Relaxed structures: SnSi3O8

A uniaxial stress strained SnSi3O8 along [001]. Positive strain is tensile. Indices refer to the conventional cell of the ordered crystal (P2/m). The atoms and the rest of the lattice relaxed, so that the only stress is the imposed one.

SnSi3O8 (P2/m), relaxed in PBEsol (VASP):
{"group": "P2/m", "cell": {"a": 4.31, "b": 2.817, "c": 8.775, "beta": 90.3}, "sites": [["O", "2m", 0.2707, 0, 0.8855], ["O", "2m", 0.3081, 0, 0.4084], ["O", "2n", 0.1849, 0.5, 0.1784], ["O", "2n", 0.1967, 0.5, 0.6413], ["Si", "1h", 0.5, 0.5, 0.5], ["Si", "2m", 0.0021, 0, 0.2683], ["Sn", "1e", 0.5, 0.5, 0]]}

SnSi3O8 (P2/m), -1.5% uniaxial strain along [001], relaxed in PBEsol (VASP):
{"group": "P2/m", "cell": {"a": 4.342, "b": 2.824, "c": 8.643, "beta": 90.34}, "sites": [["O", "2m", 0.275, 0, 0.8837], ["O", "2m", 0.3114, 0, 0.4062], ["O", "2n", 0.1798, 0.5, 0.1759], ["O", "2n", 0.1938, 0.5, 0.6393], ["Si", "1h", 0.5, 0.5, 0.5], ["Si", "2m", 0.0016, 0, 0.2681], ["Sn", "1e", 0.5, 0.5, 0]]}

SnSi3O8 (P2/m), -1.5% uniaxial strain along [001], relaxed in r2SCAN (VASP):
{"group": "P2/m", "cell": {"a": 4.333, "b": 2.816, "c": 8.615, "beta": 90.36}, "sites": [["O", "2m", 0.2752, 0, 0.8833], ["O", "2m", 0.3113, 0, 0.4059], ["O", "2n", 0.1796, 0.5, 0.1754], ["O", "2n", 0.1939, 0.5, 0.6392], ["Si", "1h", 0.5, 0.5, 0.5], ["Si", "2m", 0.0014, 0, 0.268], ["Sn", "1e", 0.5, 0.5, 0]]}

SnSi3O8 (P2/m), -0.75% uniaxial strain along [001], relaxed in PBEsol (VASP):
{"group": "P2/m", "cell": {"a": 4.326, "b": 2.82, "c": 8.709, "beta": 90.32}, "sites": [["O", "2m", 0.2728, 0, 0.8846], ["O", "2m", 0.3097, 0, 0.4073], ["O", "2n", 0.1824, 0.5, 0.1772], ["O", "2n", 0.1953, 0.5, 0.6403], ["Si", "1h", 0.5, 0.5, 0.5], ["Si", "2m", 0.0018, 0, 0.2682], ["Sn", "1e", 0.5, 0.5, 0]]}

SnSi3O8 (P2/m), -0.75% uniaxial strain along [001], relaxed in r2SCAN (VASP):
{"group": "P2/m", "cell": {"a": 4.317, "b": 2.813, "c": 8.681, "beta": 90.34}, "sites": [["O", "2m", 0.2733, 0, 0.8842], ["O", "2m", 0.3097, 0, 0.407], ["O", "2n", 0.1821, 0.5, 0.1767], ["O", "2n", 0.1952, 0.5, 0.6401], ["Si", "1h", 0.5, 0.5, 0.5], ["Si", "2m", 0.0017, 0, 0.268], ["Sn", "1e", 0.5, 0.5, 0]]}

SnSi3O8 (P2/m), +0.75% uniaxial strain along [001], relaxed in PBEsol (VASP):
{"group": "P2/m", "cell": {"a": 4.294, "b": 2.812, "c": 8.841, "beta": 90.29}, "sites": [["O", "2m", 0.2688, 0, 0.8864], ["O", "2m", 0.3065, 0, 0.4094], ["O", "2n", 0.1873, 0.5, 0.1795], ["O", "2n", 0.1981, 0.5, 0.6422], ["Si", "1h", 0.5, 0.5, 0.5], ["Si", "2m", 0.0023, 0, 0.2683], ["Sn", "1e", 0.5, 0.5, 0]]}

SnSi3O8 (P2/m), +0.75% uniaxial strain along [001], relaxed in r2SCAN (VASP):
{"group": "P2/m", "cell": {"a": 4.287, "b": 2.805, "c": 8.812, "beta": 90.31}, "sites": [["O", "2m", 0.2694, 0, 0.8859], ["O", "2m", 0.3067, 0, 0.409], ["O", "2n", 0.1868, 0.5, 0.179], ["O", "2n", 0.1978, 0.5, 0.6419], ["Si", "1h", 0.5, 0.5, 0.5], ["Si", "2m", 0.0022, 0, 0.2682], ["Sn", "1e", 0.5, 0.5, 0]]}

SnSi3O8 (P2/m), +1.5% uniaxial strain along [001], relaxed in PBEsol (VASP):
{"group": "P2/m", "cell": {"a": 4.279, "b": 2.808, "c": 8.906, "beta": 90.27}, "sites": [["O", "2m", 0.267, 0, 0.8871], ["O", "2m", 0.305, 0, 0.4104], ["O", "2n", 0.1894, 0.5, 0.1806], ["O", "2n", 0.1993, 0.5, 0.643], ["Si", "1h", 0.5, 0.5, 0.5], ["Si", "2m", 0.0025, 0, 0.2684], ["Sn", "1e", 0.5, 0.5, 0]]}

SnSi3O8 (P2/m), +1.5% uniaxial strain along [001], relaxed in r2SCAN (VASP):
{"group": "P2/m", "cell": {"a": 4.272, "b": 2.801, "c": 8.878, "beta": 90.29}, "sites": [["O", "2m", 0.2679, 0, 0.8866], ["O", "2m", 0.3054, 0, 0.41], ["O", "2n", 0.1888, 0.5, 0.18], ["O", "2n", 0.1989, 0.5, 0.6427], ["Si", "1h", 0.5, 0.5, 0.5], ["Si", "2m", 0.0025, 0, 0.2683], ["Sn", "1e", 0.5, 0.5, 0]]}

SnSi3O8 (P2/m), +1.5% uniaxial strain along [001], other dimensions held, relaxed in PBEsol (VASP):
{"group": "P2/m", "cell": {"a": 4.31, "b": 2.817, "c": 8.906, "beta": 90.31}, "sites": [["O", "2m", 0.2695, 0, 0.8866], ["O", "2m", 0.3065, 0, 0.4098], ["O", "2n", 0.1867, 0.5, 0.1799], ["O", "2n", 0.198, 0.5, 0.6425], ["Si", "1h", 0.5, 0.5, 0.5], ["Si", "2m", 0.0022, 0, 0.2684], ["Sn", "1e", 0.5, 0.5, 0]]}

SnSi3O8 (P2/m), +1.5% uniaxial strain along [001], other dimensions held, relaxed in r2SCAN (VASP):
{"group": "P2/m", "cell": {"a": 4.302, "b": 2.809, "c": 8.878, "beta": 90.33}, "sites": [["O", "2m", 0.27, 0, 0.8861], ["O", "2m", 0.3067, 0, 0.4094], ["O", "2n", 0.1864, 0.5, 0.1794], ["O", "2n", 0.1978, 0.5, 0.6422], ["Si", "1h", 0.5, 0.5, 0.5], ["Si", "2m", 0.0022, 0, 0.2682], ["Sn", "1e", 0.5, 0.5, 0]]}
